Relaxed structures: CoSi

Films of CoSi with (001) faces were cut to different thicknesses. Each has the bulk's composition, and bare surfaces. The in-plane lattice was held at the bulk's, and all atoms relaxed.

The (001) surface of CoSi (P213), 6.6 Å film, relaxed in PBEsol (Quantum ESPRESSO):
12
Lattice="4.3851 0 0 0 4.3851 0 0 0 18.3013" pbc="T T F"
Si 2.907 1.568 6.621
Co 3.715 3.746 6.659
Si 1.516 3.691 7.233
Co 0.681 1.526 7.422
Co 2.815 0.637 8.744
Si 3.71 2.855 8.755
Si 0.675 0.662 9.546
Co 1.57 2.83 9.558
Co 3.705 3.718 10.879
Si 2.869 1.499 11.068
Co 0.67 1.553 11.642
Si 1.478 3.76 11.68

The (001) surface of CoSi (P213), 8.8 Å film, relaxed in PBEsol (Quantum ESPRESSO):
16
Lattice="4.3851 0 0 0 4.3851 0 0 0 20.4944" pbc="T T F"
Si 2.903 1.599 6.607
Co 3.702 3.78 6.648
Si 1.502 3.724 7.243
Co 0.67 1.564 7.436
Co 2.824 0.657 8.726
Si 3.697 2.888 8.747
Si 0.684 0.678 9.548
Co 1.557 2.837 9.593
Si 2.877 1.515 10.947
Co 3.749 3.741 10.901
Si 1.505 3.69 11.747
Co 0.632 1.536 11.769
Co 2.862 0.629 13.059
Si 3.695 2.854 13.252
Co 1.51 2.798 13.846
Si 0.711 0.594 13.887

The (001) surface of CoSi (P213), 11.0 Å film, relaxed in PBEsol (Quantum ESPRESSO):
20
Lattice="4.3851 0 0 0 4.3851 0 0 0 22.6876" pbc="T T F"
Si 2.907 1.577 6.606
Co 3.703 3.755 6.644
Si 1.503 3.704 7.241
Co 0.673 1.548 7.434
Co 2.822 0.639 8.724
Si 3.699 2.87 8.745
Si 0.683 0.664 9.548
Co 1.559 2.817 9.606
Si 2.88 1.49 10.94
Co 3.747 3.728 10.896
Si 1.505 3.683 11.747
Co 0.638 1.535 11.791
Co 2.826 0.624 13.082
Si 3.703 2.857 13.14
Si 0.687 0.677 13.943
Co 1.563 2.832 13.963
Co 3.712 3.74 15.253
Si 2.883 1.512 15.447
Co 0.682 1.563 16.044
Si 1.478 3.77 16.082

The (001) surface of CoSi (P213), 13.2 Å film, relaxed in PBEsol (Quantum ESPRESSO):
24
Lattice="4.3851 0 0 0 4.3851 0 0 0 24.8808" pbc="T T F"
Si 2.906 1.602 6.602
Co 3.703 3.781 6.647
Si 1.502 3.725 7.238
Co 0.672 1.567 7.433
Co 2.822 0.661 8.722
Si 3.698 2.89 8.743
Si 0.683 0.681 9.547
Co 1.559 2.831 9.604
Si 2.878 1.508 10.94
Co 3.746 3.746 10.895
Si 1.505 3.699 11.748
Co 0.636 1.555 11.8
Co 2.828 0.638 13.081
Si 3.698 2.879 13.133
Si 0.685 0.685 13.941
Co 1.554 2.832 13.986
Si 2.876 1.512 15.334
Co 3.752 3.746 15.277
Si 1.505 3.688 16.138
Co 0.63 1.531 16.159
Co 2.865 0.626 17.448
Si 3.695 2.852 17.642
Co 1.51 2.796 18.234
Si 0.713 0.591 18.279
